C4H8N2S4 (C2/m)

This crystal was derived from C4H8N2O4 (C2/m) by replacing O by S.

The geometry is from r2SCAN+D3(BJ) (500 eV cutoff) under symmetry constraints. Values from the hybrid HSE06+D3(BJ) and rVV10 follow a separate relaxation.

Computing times, on virtual CPUs of a shared AMD EPYC server
Method | k-points | One run
r2SCAN+D3(BJ) | 5×5×8 | 1.7 min on 1 CPU
rVV10 | 5×5×8 | 63 s on 1 CPU
r2SCAN | 5×5×8 | 79 s on 2 CPUs
DD-r2SCANH | 3×3×4 | 70 s on 2 CPUs
HSE06+D3(BJ) | 5×5×8 | 75 s on 6 CPUs
One run is the wall time to compute the 18-atom cell from scratch, at fixed geometry with those k-points, plus any analysis of its bands, orbitals and charges, which differs between methods. One run of DD-r2SCANH leaves out the run for its permittivity.

The cell's proportions changed by 30% as it relaxed. The formation energy's elemental references include diamond-cubic C and the S8 molecule. HSE06+D3(BJ): In tests on layered crystals, this functional made a layer's own lattice about 1% too small, and put the layers about 3% too close.

The crystal is monoclinic (C2/m). Its primitive cell in extended XYZ format, in Å:
18
Lattice="4.9577 -6.1827 0.4687 4.9577 6.1827 0.4687 -1.3434 0 3.9068" pbc="T T T"
H 3.798 3.251 1.732
H 3.798 -3.251 1.732
H 4.774 -3.251 3.112
H 4.774 3.251 3.112
H 3.573 2.054 2.872
H 3.573 -2.054 2.872
H 4.999 -2.054 1.972
H 4.999 2.054 1.972
C 0.652 0 3.613
C 7.92 0 1.231
C -0.743 0 3.808
C 9.315 0 1.036
N 4.286 2.649 2.422
N 4.286 -2.649 2.422
S 1.385 -1.521 3.531
S 1.385 1.521 3.531
S 7.187 1.521 1.313
S 7.187 -1.521 1.313

Property | r2SCAN+D3(BJ) | HSE06+D3(BJ) | rVV10
Band gap (eV) | 0.96 | 1.72 | 0.71
Formation energy (eV/atom) | −0.049 | −0.041 | −0.069
Volume per atom (Å³) | 13.74 | 13.84 | 13.87
Harmonic-mean electron mass (m_e) | n/a | 1.528 | n/a

In r2SCAN+D3(BJ) the gap is indirect; the valence edge is mainly S p; the conduction edge is mainly S p and C p. The hybrid DD-r2SCANH in a DFT program disagrees on the band gap, giving 2.43 eV.

At 0 K, r2SCAN+D3(BJ) finds no imaginary vibration at the zone centre, though rVV10 finds it unstable against strain.